Relaxed structures: Ti2FeIn

Films of Ti2FeIn with (110) faces were cut to different thicknesses. Each has the bulk's composition, and bare surfaces. Indices refer to the conventional cell of the ordered crystal (P4/mmm). The in-plane lattice was held at the bulk's, and all atoms relaxed.

Ti2FeIn (P4/mmm), relaxed in PBEsol (GPAW):
{"group": "P4/mmm", "cell": {"a": 2.886, "c": 7.469}, "sites": [["Fe", "1c", 0.5, 0.5, 0], ["In", "1d", 0.5, 0.5, 0.5], ["Ti", "2g", 0, 0, 0.1999]]}

The (110) surface of Ti2FeIn (P4/mmm), 4.1 Å film, relaxed in r2SCAN (VASP):
8
Lattice="7.5542 0 0 0 4.1101 0 0 0 15.0391" pbc="T T F"
In 3.777 0 6.376
Ti 1.407 2.055 6.494
Ti 6.148 2.055 6.494
Fe 0 0 6.689
Fe 0 2.055 8.35
Ti 1.407 0 8.545
Ti 6.148 0 8.545
In 3.777 2.055 8.663

The (110) surface of Ti2FeIn (P4/mmm), 4.1 Å film, relaxed in PBEsol (GPAW):
8
Lattice="7.4722 0 0 0 4.0801 0 0 0 15.0391" pbc="T T F"
In 3.736 0 6.395
Ti 1.409 2.04 6.504
Ti 6.063 2.04 6.504
Fe 0 0 6.69
Fe 0 2.04 8.35
Ti 1.409 0 8.535
Ti 6.063 0 8.535
In 3.736 2.04 8.644

The (110) surface of Ti2FeIn (P4/mmm), 6.1 Å film, relaxed in r2SCAN (VASP):
12
Lattice="7.5542 0 0 0 4.1101 0 0 0 17.0781" pbc="T T F"
In 3.777 0 6.258
Ti 1.358 2.055 6.421
Ti 6.197 2.055 6.421
Fe 0 0 6.69
Ti 1.504 0 8.539
Ti 6.05 0 8.539
Fe 0 2.055 8.539
In 3.777 2.055 8.539
Fe 0 0 10.388
Ti 1.358 2.055 10.657
Ti 6.197 2.055 10.657
In 3.777 0 10.82

The (110) surface of Ti2FeIn (P4/mmm), 6.1 Å film, relaxed in PBEsol (GPAW):
12
Lattice="7.4722 0 0 0 4.0801 0 0 0 17.0781" pbc="T T F"
In 3.736 0 6.282
Ti 1.359 2.04 6.448
Ti 6.114 2.04 6.448
Fe 0 0 6.697
Ti 1.512 0 8.539
Ti 5.96 0 8.539
Fe 0 2.04 8.539
In 3.736 2.04 8.539
Fe 0 0 10.381
Ti 1.359 2.04 10.63
Ti 6.114 2.04 10.63
In 3.736 0 10.796

The (110) surface of Ti2FeIn (P4/mmm), 8.2 Å film, relaxed in r2SCAN (VASP):
16
Lattice="7.5542 0 0 0 4.1101 0 0 0 19.1172" pbc="T T F"
In 3.777 0 6.198
Ti 1.378 2.055 6.459
Ti 6.177 2.055 6.459
Fe 0 0 6.692
Ti 1.507 0 8.507
Ti 6.047 0 8.507
Fe 0 2.055 8.534
In 3.777 2.055 8.455
Fe 0 0 10.583
Ti 1.507 2.055 10.61
Ti 6.047 2.055 10.61
In 3.777 0 10.662
Fe 0 2.055 12.425
Ti 1.378 0 12.659
Ti 6.177 0 12.659
In 3.777 2.055 12.919

The (110) surface of Ti2FeIn (P4/mmm), 8.2 Å film, relaxed in PBEsol (GPAW):
16
Lattice="7.4722 0 0 0 4.0801 0 0 0 19.1172" pbc="T T F"
In 3.736 0 6.227
Ti 1.373 2.04 6.477
Ti 6.099 2.04 6.477
Fe 0 0 6.695
Ti 1.504 0 8.513
Ti 5.968 0 8.513
Fe 0 2.04 8.547
In 3.736 2.04 8.461
Fe 0 0 10.571
Ti 1.504 2.04 10.604
Ti 5.968 2.04 10.604
In 3.736 0 10.656
Fe 0 2.04 12.422
Ti 1.373 0 12.64
Ti 6.099 0 12.64
In 3.736 2.04 12.89
